Relaxed structures: FeCoPdNi

Biaxial strain was applied to FeCoPdNi in the (100) plane. Positive strain is tensile. Indices refer to the conventional cell of the ordered crystal (Pmmm). On the tetragonal axes of the simpler crystal in which Fe and Co aren't told apart, (100) is of the type {100}. The atoms and the rest of the lattice relaxed, so that the only stress is the imposed one.

FeCoPdNi (Pmmm), -3% biaxial strain in the (100) plane, spin-polarized, relaxed in PBEsol (VASP):
{"group": "Pmmm", "cell": {"a": 3.473, "b": 3.581, "c": 3.689}, "sites": [["Co", "1d", 0.5, 0, 0.5], ["Fe", "1a", 0, 0, 0], ["Ni", "1g", 0, 0.5, 0.5], ["Pd", "1f", 0.5, 0.5, 0]]}

FeCoPdNi (Pmmm), -1.5% biaxial strain in the (100) plane, spin-polarized, relaxed in PBEsol (VASP):
{"group": "Pmmm", "cell": {"a": 3.527, "b": 3.625, "c": 3.636}, "sites": [["Co", "1f", 0.5, 0.5, 0], ["Fe", "1a", 0, 0, 0], ["Ni", "1g", 0, 0.5, 0.5], ["Pd", "1d", 0.5, 0, 0.5]]}

FeCoPdNi (Pmmm), +1.5% biaxial strain in the (100) plane, spin-polarized, relaxed in PBEsol (VASP):
{"group": "Pmmm", "cell": {"a": 3.495, "b": 3.634, "c": 3.747}, "sites": [["Co", "1f", 0.5, 0.5, 0], ["Fe", "1a", 0, 0, 0], ["Ni", "1d", 0.5, 0, 0.5], ["Pd", "1g", 0, 0.5, 0.5]]}

FeCoPdNi (Pmmm), +3% biaxial strain in the (100) plane, spin-polarized, relaxed in PBEsol (VASP):
{"group": "Pmmm", "cell": {"a": 3.427, "b": 3.688, "c": 3.802}, "sites": [["Co", "1f", 0.5, 0.5, 0], ["Fe", "1a", 0, 0, 0], ["Ni", "1d", 0.5, 0, 0.5], ["Pd", "1g", 0, 0.5, 0.5]]}

FeCoPdNi (Pmmm), +3% biaxial strain in the (100) plane, other dimensions held, spin-polarized, relaxed in PBEsol (VASP):
{"group": "Pmmm", "cell": {"a": 3.561, "b": 3.688, "c": 3.802}, "sites": [["Co", "1f", 0.5, 0.5, 0], ["Fe", "1a", 0, 0, 0], ["Ni", "1d", 0.5, 0, 0.5], ["Pd", "1g", 0, 0.5, 0.5]]}
